CdHgZnS3 (P3m1)

This crystal was derived from CdHgZnTe3 (P3m1; itself made from HgTe by substitution) by replacing Te by S.

How was it computed?
The geometry is from PBE (VASP, 450 eV cutoff) under symmetry constraints. Values from the machine-learned potential MACE-MPA-0 follow a separate relaxation.

Computing times, on virtual CPUs of a shared server
Method | k-points | One run
PBE (VASP) | 8×8×3 | 62 s on 1 CPU
MACE-MPA-0 | n/a | under 1 s on 1 CPU
One run is the wall time to compute the 6-atom cell from scratch, at fixed geometry with those k-points, plus any analysis of its bands, orbitals and charges, which differs between methods.

Spin-orbit coupling is left out of the properties listed below, though the crystal holds Hg. The formation energy's elemental references include the S8 molecule.

What does the calculation predict?
Property | PBE | MACE-MPA-0
Band gap (eV) | 0.46 | n/a
Formation energy (eV/atom) | −0.488 | −0.500
Volume per atom (Å³) | 24.34 | 24.48
Bulk modulus (GPa) | 56 | 54
Harmonic-mean electron mass (m_e) | 0.071 | n/a
Harmonic-mean hole mass (m_e) | 0.19 | n/a
Shear modulus (GPa) | 20 | 18
Debye temperature from elasticity (K) | 219 | 212
Highest TO phonon at Γ (cm⁻¹) | 306 | 295

In PBE the gap is direct; the valence edge is mainly S p; the conduction edge is mainly S s and Hg s. The force field Stillinger-Weber disagrees on the highest TO phonon at Γ, giving 444 cm⁻¹.

What is known of its stability?
At 0 K, PBE finds no imaginary vibration at the zone centre.

Where are the atoms?
The crystal is trigonal (P3m1). Its primitive cell in extended XYZ format, in Å:
6
Lattice="2.0441 0 3.5405 2.0441 0 -3.5405 0 10.0905 0" pbc="T T T"
Zn 2.044 6.711 -1.18
Cd 2.044 3.468 1.18
S 0 2.522 0
S 2.044 6.033 1.18
S 2.044 9.057 -1.18
Hg 0 10.049 0

Zn has 4 S at 2.35 to 2.46 Å; Cd has 4 S at 2.54 to 2.57 Å; Hg has 4 S at 2.56 Å.